Computed properties of Ga4Al3N4As3 (R3m)

Ga4Al3N4As3 was built from Ga4Al3P4As3 (R3m; itself made from GaP by substitution) by replacing P by N.

Our DFT code relaxed the cell in r2SCAN, with our DFT code's soft PAW datasets, plane waves to 500 eV, Gaussian smearing of 0.1 eV. A copy was also relaxed with PBEsol (our DFT code).

Computing times, on virtual CPUs of a shared AMD EPYC server
Method | k-points | One run
r2SCAN (our DFT code) | 11×11×11 | 2.3 min on 4 CPUs
r2SCAN (VASP) | 11×11×11 | not given
PBEsol (our DFT code) | 11×11×11 | 3.1 min on 2 CPUs
r2SCAN+rVV10+SOC (our DFT code) | 11×11×11 | 2.9 min on 8 CPUs
TASK (VASP) | 11×11×11 | not given
HISS (our DFT code) | 6×6×6 | 3.2 min on 8 CPUs
HSE06 (our DFT code) | 10×10×10 | 2.5 min on 16 CPUs
One run is the wall time to compute the 14-atom cell from scratch, at fixed geometry with those k-points, plus any analysis of its bands, orbitals and charges, which differs between methods.

An atom moved by 0.8 Å as the cell relaxed, so its bonds may not be those that it was built with. The density of states is a broadened average over interpolated bands, and can be 20% or more from the value at the Fermi level itself.

The crystal is trigonal (R3m). Its primitive cell in fractional coordinates:
a, b, c = 3.509, 3.509, 20.618 Å; α, β, γ = 94.88°, 94.88°, 60°
Al 0.8636 0.8636 0.5909
Al 0.4332 0.4332 0.2997
Al 0.7092 0.7092 0.1277
N 0.9536 0.9536 0.8609
N 0.2463 0.2463 0.7389
N 0.5387 0.5387 0.616
N 0.8331 0.8331 0.4992
Ga 0.985 0.985 0.9549
Ga 0.2777 0.2777 0.8332
Ga 0.5704 0.5704 0.7111
Ga 0.1573 0.1573 0.472
As 0.1178 0.1178 0.3535
As 0.394 0.394 0.1819
As 0.67 0.67 0.0102

Method | Formation energy (eV/atom) | Volume per atom (Å³) | Density of states within 0.4 eV of E_F (states/eV per atom)
r2SCAN | −0.360 | 15.63 | 0.07
PBEsol | −0.272 | 15.46 | 0.14

It has no band gap in r2SCAN. It has none in HSE06 either.